Computed properties of HfZrCoNi (Amm2)

The starting structure is a calculated one from the Alexandria database (agm005207585).

Our DFT code relaxed the cell in r2SCAN, with our DFT code's soft PAW datasets, plane waves to 500 eV, Gaussian smearing of 0.1 eV. That geometry also served for the hybrid HSE06 (our DFT code) and RPA@r2SCAN (VASP). A copy was also relaxed with PBEsol (our DFT code).

Computing times, on virtual CPUs of a shared Intel Xeon server
Method | k-points | One run
r2SCAN (our DFT code) | 9×11×11 | 2.6 min on 1 CPU
r2SCAN (VASP) | 9×11×11 | not given
PBEsol (our DFT code) | 9×11×11 | 1.9 min on 1 CPU
rMS-RPBEl (VASP) | 9×11×11 | not given
r2SCAN+rVV10 (our DFT code) | 9×11×11 | 78 s on 1 CPU
HSE06 (our DFT code) | 9×10×10 | 76 s on 8 CPUs
HISS (our DFT code) | 9×10×10 | 80 s on 8 CPUs
RPA@r2SCAN (VASP) | n/a | not given
One run is the wall time to compute the 4-atom cell from scratch, at fixed geometry with those k-points, plus any analysis of its bands, orbitals and charges, which differs between methods. The RPA's time for a cell covers about twenty starts of its program, on the primitive cell and several k-meshes, which count as one run.

The properties listed below are for a state with no moment on Co or Ni. The RPA's numerical error is about 5 meV per atom in a crystal with a clear gap and 15 in one without, or at times three times that, so it doesn't resolve smaller differences. Its formation energies count from magnetic elements whose own energies can be 0.1 to 0.2 eV per atom off. HSE06 tends to make a metal's bands too wide and its moments too large, so a GGA is often nearer to measurement. The density of states is a broadened average over interpolated bands, and can be 20% or more from the value at the Fermi level itself.

data_HfZrCoNi
_symmetry_space_group_name_H-M 'Amm2'
_symmetry_Int_Tables_number 38
_cell_length_a 4.067
_cell_length_b 3.207
_cell_length_c 9.813
_cell_angle_alpha 90
_cell_angle_beta 90
_cell_angle_gamma 90
loop_
_atom_site_label
_atom_site_fract_x
_atom_site_fract_y
_atom_site_fract_z
Co1 0 0 0.7267
Ni1 0.5 0 0.5567
Zr1 0.5 0 0.2799
Hf1 0 0 0.0008

Property | r2SCAN | HSE06 | PBEsol | RPA@r2SCAN
Formation energy (eV/atom) | −0.365 | n/a | −0.447 | −0.363
Volume per atom (Å³) | 16.00 | n/a | 15.68 | n/a
Density of states within 0.4 eV of E_F (states/eV per atom) | 0.75 | 0.60 | 0.78 | n/a

It has no band gap in r2SCAN. It has none in HSE06 or HISS either.

At 0 K, the machine-learned potential SevenNet-0 finds it unstable, with imaginary vibration in a supercell of 64 atoms (down to 55i cm⁻¹).